C10H8Br2F2N2Pd (P-1)

C10H8Br2F2N2Pd was derived from C10H8Br2Cl2N2Pd (P-1) by replacing Cl by F.

How was it computed?
We optimised the atoms and lattice with plane-wave rVV10 in our DFT code, keeping the symmetry. We then ran the hybrid HSE06 (VASP) and the hybrid HISS+SOC (our DFT code) on the result.

Computing times, on virtual CPUs of a shared AMD EPYC server
Method | k-points | One run
rVV10 (our DFT code) | 4×3×3 | 43 s on 1 CPU
r2SCAN+rVV10 (VASP) | 4×3×3 | not given
HSE06 (VASP) | 3×2×2 | not given
HISS+SOC (our DFT code) | 4×3×3 | 4.1 min on 6 CPUs
One run is the wall time to compute the 25-atom cell from scratch, at fixed geometry with those k-points, plus any analysis of its bands, orbitals and charges, which differs between methods. Semilocal runs correct the energies, forces and stresses of HISS+SOC (our DFT code) for a coarse k-mesh, and a single run's time leaves them out.

An atom moved by 1.0 Å as the cell relaxed, so its bonds may not be those that it was built with. The cell's proportions changed by 30% as it relaxed. The formation energy's elemental references include the Br2 molecule and diamond-cubic C. HISS is a doubly range-separated hybrid on PBE, with exact exchange only at middle range.

What does the calculation predict?
Property | Method and value
Band gap (eV) | rVV10 gives 2.33, HSE06 gives 3.80, HISS+SOC gives 4.34
Formation energy (eV/atom) | rVV10 gives −0.267
Volume per atom (Å³) | rVV10 gives 11.97
Bulk modulus (GPa) | rVV10 gives 14

In rVV10 the gap is nearly direct; the valence edge is mainly Pd d; the conduction edge is mainly C p and N p. PBEsol+DMFT in the program w2dynamics has no result, as its Monte Carlo chains stayed in different states.

What is known of its stability?
At 0 K, rVV10 finds no imaginary vibration at the zone centre.

Where are the atoms?
The crystal is triclinic, P-1 (No. 2), with a = 4.557 Å, b = 7.672 Å, c = 9.031 Å, α = 108.3°, β = 90.3°, γ = 92.7°. Its sites are H 2i (0.382, 0.488, 0.185), 2i (0.106, 0.631, 0.014), 2i (0.801, 0.031, 0.406), 2i (0.493, 0.147, 0.232); C 2i (0.388, 0.249, 0.689), 2i (0.420, 0.634, 0.198), 2i (0.261, 0.711, 0.105), 2i (0.351, 0.063, 0.677), 2i (0.482, 0.003, 0.224); N 2i (0.285, 0.893, 0.120); F 2i (0.114, 0.253, 0.141); Br 2i (0.186, 0.340, 0.545); Pd 1a (0, 0, 0).